Relaxed structures: CdHg2ZnS4

In CdHg2ZnS4, every Zn atom was replaced by Be, Mg or Mn. Each began in the structure of CdHg2ZnS4, and the atoms and the lattice relaxed within its symmetry.

CdHg2ZnS4 (Cm), relaxed in LDA (CP2K):
{"group": "Cm", "cell": {"a": 13.377, "b": 4.002, "c": 6.972, "beta": 99.7}, "sites": [["Cd", "2a", 0.2474, 0.5, 0.2427], ["Hg", "2a", 0.2567, 0, 0.7615], ["Hg", "2a", 0.4993, 0, 0.5005], ["S", "2a", 0.1731, 0, 0.0583], ["S", "2a", 0.1902, 0.5, 0.5641], ["S", "2a", 0.4373, 0.5, 0.2899], ["S", "2a", 0.4469, 0, 0.8343], ["Zn", "2a", 0.4989, 0.5, 0.9987]]}

CdHg2BeS4 (Cm), relaxed in PBEsol (our DFT code):
{"group": "Cm", "cell": {"a": 13.186, "b": 3.906, "c": 6.874, "beta": 98.77}, "sites": [["Be", "2a", 0.4997, 0.5, 0.0041], ["Cd", "2a", 0.2446, 0.5, 0.233], ["Hg", "2a", 0.2634, 0, 0.771], ["Hg", "2a", 0.4994, 0, 0.5018], ["S", "2a", 0.1591, 0, 0.0528], ["S", "2a", 0.1928, 0.5, 0.564], ["S", "2a", 0.437, 0.5, 0.2695], ["S", "2a", 0.4541, 0, 0.8538]]}

CdHg2BeS4 (Cm), relaxed in r2SCAN (our DFT code):
{"group": "Cm", "cell": {"a": 13.299, "b": 3.934, "c": 6.943, "beta": 98.67}, "sites": [["Be", "2a", 0.4995, 0.5, 0.994], ["Cd", "2a", 0.2556, 0, 0.7674], ["Hg", "2a", 0.0009, 0.5, 0.4973], ["Hg", "2a", 0.2363, 0.5, 0.2296], ["S", "2a", 0.0461, 0.5, 0.1461], ["S", "2a", 0.0631, 0, 0.7312], ["S", "2a", 0.3074, 0, 0.4367], ["S", "2a", 0.3411, 0.5, 0.9478]]}

CdHg2MgS4 (Cm), relaxed in PBEsol (our DFT code):
{"group": "Cm", "cell": {"a": 13.621, "b": 4.124, "c": 7.075, "beta": 100.26}, "sites": [["Cd", "2a", 0.2489, 0.5, 0.2482], ["Hg", "2a", 0.2527, 0, 0.7569], ["Hg", "2a", 0.4993, 0, 0.4969], ["Mg", "2a", 0.4993, 0.5, 0.9958], ["S", "2a", 0.1818, 0, 0.0654], ["S", "2a", 0.189, 0.5, 0.5644], ["S", "2a", 0.4366, 0.5, 0.301], ["S", "2a", 0.4423, 0, 0.8214]]}

CdHg2MgS4 (Cm), relaxed in r2SCAN (our DFT code):
{"group": "Cm", "cell": {"a": 13.722, "b": 4.149, "c": 7.132, "beta": 100.22}, "sites": [["Cd", "2a", 0.2489, 0.5, 0.2473], ["Hg", "2a", 0.253, 0, 0.7575], ["Hg", "2a", 0.499, 0, 0.4978], ["Mg", "2a", 0.4994, 0.5, 0.996], ["S", "2a", 0.1806, 0, 0.0647], ["S", "2a", 0.1893, 0.5, 0.5639], ["S", "2a", 0.4368, 0.5, 0.2989], ["S", "2a", 0.4431, 0, 0.8239]]}

CdHg2MnS4 (Cm), spin-polarized, not the ground state, relaxed in PBEsol (our DFT code):
{"group": "Cm", "cell": {"a": 13.493, "b": 4.09, "c": 7.036, "beta": 100.07}, "sites": [["Cd", "2a", 0.2476, 0.5, 0.2434], ["Hg", "2a", 0.2552, 0, 0.7571], ["Hg", "2a", 0.4985, 0, 0.5002], ["Mn", "2a", 0.4988, 0.5, 0.9987], ["S", "2a", 0.1764, 0, 0.0606], ["S", "2a", 0.19, 0.5, 0.5634], ["S", "2a", 0.4373, 0.5, 0.2945], ["S", "2a", 0.4461, 0, 0.8321]]}

CdHg2MnS4 (Cm), spin-polarized, not the ground state, relaxed in r2SCAN (our DFT code):
{"group": "Cm", "cell": {"a": 13.662, "b": 4.134, "c": 7.122, "beta": 100.07}, "sites": [["Cd", "2a", 0.2482, 0.5, 0.2449], ["Hg", "2a", 0.254, 0, 0.7566], ["Hg", "2a", 0.4986, 0, 0.4999], ["Mn", "2a", 0.4993, 0.5, 0.9982], ["S", "2a", 0.1785, 0, 0.0622], ["S", "2a", 0.1896, 0.5, 0.5629], ["S", "2a", 0.4371, 0.5, 0.2967], ["S", "2a", 0.4446, 0, 0.8286]]}

CdHg2MnS4 (Cm), spin-polarized, not the ground state, relaxed in LDA (CP2K):
{"group": "Cm", "cell": {"a": 13.391, "b": 4.064, "c": 6.969, "beta": 100.2}, "sites": [["Cd", "2a", 0.2477, 0.5, 0.2436], ["Hg", "2a", 0.2557, 0, 0.7586], ["Hg", "2a", 0.4986, 0, 0.4998], ["Mn", "2a", 0.4981, 0.5, 0.9968], ["S", "2a", 0.1751, 0, 0.0599], ["S", "2a", 0.1901, 0.5, 0.5651], ["S", "2a", 0.4381, 0.5, 0.2933], ["S", "2a", 0.4466, 0, 0.8329]]}
